Relaxed structures: HfFeRhIn

In HfFeRhIn, one In atom in 8 was replaced by Al, Si or Pb. All runs used one cell of 32 atoms, in which the atoms and the lattice relaxed.

Al substituting for In in HfFeRhIn (F-43m), 1 in 8, relaxed in r2SCAN:
{"group": "F-43m", "cell": {"a": 12.588}, "sites": [["Al", "4d", 0.25, 0.25, 0.75], ["Fe", "16e", 0.1246, 0.1246, 0.1246], ["Fe", "16e", 0.1278, 0.1278, 0.6278], ["Hf", "4a", 0, 0, 0], ["Hf", "4b", 0, 0, 0.5], ["Hf", "24g", 0.0012, 0.25, 0.75], ["In", "4c", 0.25, 0.25, 0.25], ["In", "24f", 0, 0, 0.2494], ["Rh", "16e", 0.1247, 0.1247, 0.3753], ["Rh", "16e", 0.1283, 0.1283, 0.8717]]}

Al substituting for In in HfFeRhIn (F-43m), 1 in 8, relaxed in PBEsol:
{"group": "F-43m", "cell": {"a": 12.515}, "sites": [["Al", "4d", 0.25, 0.25, 0.75], ["Fe", "16e", 0.1246, 0.1246, 0.1246], ["Fe", "16e", 0.1278, 0.1278, 0.6278], ["Hf", "4a", 0, 0, 0], ["Hf", "4b", 0, 0, 0.5], ["Hf", "24g", 0.001, 0.25, 0.75], ["In", "4c", 0.25, 0.25, 0.25], ["In", "24f", 0, 0, 0.2494], ["Rh", "16e", 0.1247, 0.1247, 0.3753], ["Rh", "16e", 0.1284, 0.1284, 0.8716]]}

Si substituting for In in HfFeRhIn (F-43m), 1 in 8, relaxed in r2SCAN:
{"group": "F-43m", "cell": {"a": 12.568}, "sites": [["Fe", "16e", 0.1245, 0.1245, 0.1245], ["Fe", "16e", 0.1298, 0.1298, 0.6298], ["Hf", "4a", 0, 0, 0], ["Hf", "4b", 0, 0, 0.5], ["Hf", "24g", 0.001, 0.25, 0.75], ["In", "4c", 0.25, 0.25, 0.25], ["In", "24f", 0, 0, 0.2492], ["Rh", "16e", 0.1246, 0.1246, 0.3754], ["Rh", "16e", 0.1299, 0.1299, 0.8701], ["Si", "4d", 0.25, 0.25, 0.75]]}

Si substituting for In in HfFeRhIn (F-43m), 1 in 8, relaxed in PBEsol:
{"group": "F-43m", "cell": {"a": 12.496}, "sites": [["Fe", "16e", 0.1245, 0.1245, 0.1245], ["Fe", "16e", 0.1302, 0.1302, 0.6302], ["Hf", "4a", 0, 0, 0], ["Hf", "4b", 0, 0, 0.5], ["Hf", "24g", 0.0008, 0.25, 0.75], ["In", "4c", 0.25, 0.25, 0.25], ["In", "24f", 0, 0, 0.2491], ["Rh", "16e", 0.1245, 0.1245, 0.3755], ["Rh", "16e", 0.1298, 0.1298, 0.8702], ["Si", "4d", 0.25, 0.25, 0.75]]}

Pb substituting for In in HfFeRhIn (F-43m), 1 in 8, spin-polarized, relaxed in r2SCAN:
{"group": "F-43m", "cell": {"a": 12.863}, "sites": [["Fe", "16e", 0.1235, 0.1235, 0.6235], ["Fe", "16e", 0.1248, 0.1248, 0.1248], ["Hf", "4a", 0, 0, 0], ["Hf", "4b", 0, 0, 0.5], ["Hf", "24g", 0.0013, 0.25, 0.25], ["In", "4c", 0.25, 0.25, 0.25], ["In", "24f", 0, 0, 0.2502], ["Pb", "4d", 0.25, 0.25, 0.75], ["Rh", "16e", 0.1223, 0.1223, 0.8777], ["Rh", "16e", 0.1239, 0.1239, 0.3761]]}

Pb substituting for In in HfFeRhIn (F-43m), 1 in 8, spin-polarized, relaxed in PBEsol:
{"group": "F-43m", "cell": {"a": 12.582}, "sites": [["Fe", "16e", 0.1245, 0.1245, 0.6245], ["Fe", "16e", 0.1251, 0.1251, 0.1251], ["Hf", "4a", 0, 0, 0], ["Hf", "4b", 0, 0, 0.5], ["Hf", "24g", 0.0014, 0.25, 0.25], ["In", "4c", 0.25, 0.25, 0.25], ["In", "24f", 0, 0, 0.2503], ["Pb", "4d", 0.25, 0.25, 0.75], ["Rh", "16e", 0.1239, 0.1239, 0.8761], ["Rh", "16e", 0.125, 0.125, 0.375]]}
